Ag3Au5 (Amm2)

Ag3Au5 was modelled from Au (Cmcm) by replacing 37.5% of the Au by Ag in an ordered pattern.

The geometry is from r2SCAN (500 eV cutoff) under symmetry constraints. Values from the hybrid HSE06 and PBEsol follow a separate relaxation.

Computing times, on virtual CPUs of a shared AMD EPYC server
Method | k-points | One run
r2SCAN | 8×8×8 | 2.5 min on 1 CPU
PBEsol | 8×8×8 | 1.7 min on 1 CPU
r2SCAN+SOC | 8×8×8 | 3.3 min on 4 CPUs
HSE06 | 7×7×7 | 4 min on 8 CPUs
One run is the wall time to compute the 8-atom cell from scratch, at fixed geometry with those k-points, plus any analysis of its bands, orbitals and charges, which differs between methods.

HSE06 tends to make a metal's bands too wide and its moments too large, so a GGA is often nearer to measurement. The density of states is a broadened average over interpolated bands, and can be 20% or more from the value at the Fermi level itself.

data_Ag3Au5
_symmetry_space_group_name_H-M 'Amm2'
_symmetry_Int_Tables_number 38
_cell_length_a 4.83
_cell_length_b 5.713
_cell_length_c 10.123
_cell_angle_alpha 90
_cell_angle_beta 90
_cell_angle_gamma 90
loop_
_atom_site_label
_atom_site_fract_x
_atom_site_fract_y
_atom_site_fract_z
Ag1 0.5 0 0.6677
Ag2 0.5 0 0.1676
Au1 0.5 0.2494 0.4173
Ag3 0 0 0.3324
Au2 0 0 0.8317
Au3 0 0.2497 0.0831

At 0 K, r2SCAN finds no imaginary vibration at the zone centre. Its r2SCAN energy of mixing from Au and Ag in the P63/mmc structure is −67 meV/atom.

Formation energy (eV/atom): r2SCAN gives −0.061, HSE06 gives −0.044, PBEsol gives −0.042
Volume per atom (Å³): r2SCAN gives 17.46, HSE06 gives 17.61, PBEsol gives 16.87
Bulk modulus (GPa): HSE06 gives 122, PBEsol gives 151
Density of states within 0.4 eV of E_F (states/eV per atom): r2SCAN gives 0.27, HSE06 gives 0.26, PBEsol gives 0.29
Shear modulus (GPa): PBEsol gives 38
Debye temperature from elasticity (K): PBEsol gives 202

It has no band gap in r2SCAN. It has none in HSE06 either.